Relaxed structures: Zr4CoPt

Films of Zr4CoPt were cut with (110) or (101) faces. Each has the bulk's composition, and bare surfaces. The in-plane lattice was held at the bulk's, and all atoms relaxed.

The (110) surface of Zr4CoPt (P4/mcc), 9.1 Å film, relaxed in r2SCAN:
24
Lattice="5.5068 0 0 0 9.1691 0 0 0 21.9101" pbc="T T F"
Zr 0 3.602 6.794
Zr 2.753 5.568 6.794
Zr 2.753 2.433 8.074
Zr 0 6.736 8.074
Pt 1.377 0 8.512
Pt 4.13 0 8.512
Co 1.377 4.585 8.515
Co 4.13 4.585 8.515
Zr 0 2.214 9.52
Zr 2.753 6.955 9.52
Zr 2.753 3.794 10.945
Zr 0 5.375 10.945
Zr 2.753 0.791 10.965
Zr 0 8.378 10.965
Zr 0 2.37 12.39
Zr 2.753 6.799 12.39
Co 1.377 0 13.395
Co 4.13 0 13.395
Pt 1.377 4.585 13.398
Pt 4.13 4.585 13.398
Zr 2.753 2.151 13.837
Zr 0 7.018 13.837
Zr 0 0.983 15.116
Zr 2.753 8.186 15.116

The (110) surface of Zr4CoPt (P4/mcc), 9.1 Å film, relaxed in PBEsol:
24
Lattice="5.4127 0 0 0 9.1007 0 0 0 21.9101" pbc="T T F"
Zr 0 3.556 6.847
Zr 2.706 5.545 6.847
Zr 2.706 2.405 8.088
Zr 0 6.696 8.088
Pt 1.353 0 8.508
Pt 4.06 0 8.508
Co 1.353 4.55 8.572
Co 4.06 4.55 8.572
Zr 0 2.198 9.538
Zr 2.706 6.903 9.538
Zr 2.706 0.791 10.958
Zr 2.706 3.759 10.952
Zr 0 5.342 10.952
Zr 0 8.31 10.958
Zr 0 2.352 12.372
Zr 2.706 6.748 12.372
Co 1.353 0 13.338
Co 4.06 0 13.338
Pt 1.353 4.55 13.402
Pt 4.06 4.55 13.402
Zr 2.706 2.145 13.822
Zr 0 6.955 13.822
Zr 0 0.995 15.063
Zr 2.706 8.106 15.063
